Tetragonal CaHg2Zn2Se5 from first principles

CaHg2Zn2Se5 was modelled from MgHg2Zn2Se5 (I-4m2; itself made from MgHg4Te5 by substitution) by replacing Mg by Ca.

How was it computed?
We optimised the atoms and lattice with plane-wave r2SCAN in our DFT code, keeping the symmetry. We then ran G0W0@r2SCAN (VASP) on the result.

Computing times, on virtual CPUs of a shared AMD EPYC server
Method | k-points | One run
r2SCAN (our DFT code) | 6×6×6 | 1.9 min on 1 CPU
TASK (VASP) | 6×6×6 | not given
HSE03 (VASP) | 3×3×3 | not given
HSE06 (VASP) | 3×3×3 | not given
G0W0@r2SCAN (VASP) | 2×2×2 | not given
One run is the wall time to compute the 10-atom cell from scratch, at fixed geometry with those k-points, plus any analysis of its bands, orbitals and charges, which differs between methods.

A machine-learned potential finds that this structure, once disturbed, distorts and gains at least 12 meV per atom. The G0W0@r2SCAN gap is rough, as its basis and k-mesh aren't fully converged. Spin-orbit coupling is left out of the properties listed below, though the crystal holds Hg.

Where are the atoms?
The crystal is tetragonal (I-4m2). Its primitive cell in JSON:
{"lattice_angstrom": [[0.0, -4.2428, 0.0], [-4.2428, 0.0, 0.0], [2.1214, -2.1214, -15.3311]], "species": ["Ca", "Zn", "Zn", "Se", "Se", "Se", "Se", "Se", "Hg", "Hg"], "fractional": [[0.5, 0.5, 0.0], [0.2928, 0.7072, 0.4143], [0.7072, 0.2928, 0.5857], [0.25, 0.25, 0.5], [0.665, 0.835, 0.6701], [0.0595, 0.4405, 0.881], [0.4405, 0.0595, 0.119], [0.835, 0.665, 0.3299], [0.8877, 0.1123, 0.2247], [0.1123, 0.8877, 0.7753]]}

What does the calculation predict?
Property | r2SCAN | G0W0@r2SCAN
Band gap (eV) | 0.87 | 1.33
Formation energy (eV/atom) | −0.802 | n/a
Volume per atom (Å³) | 27.60 | n/a
Harmonic-mean electron mass (m_e) | 0.109 | n/a

In r2SCAN the gap is indirect; the valence edge is mainly Se p. rVV10 in our DFT code disagrees on the band gap, giving 0.18 eV. PBEsol in the program VASP disagrees on the band gap, giving 0.41 eV. mBJ in the program VASP has no result, as it failed a test of convergence.

What is known of its stability?
At 0 K, PBEsol in the program VASP finds a vibration that is very soft or unstable.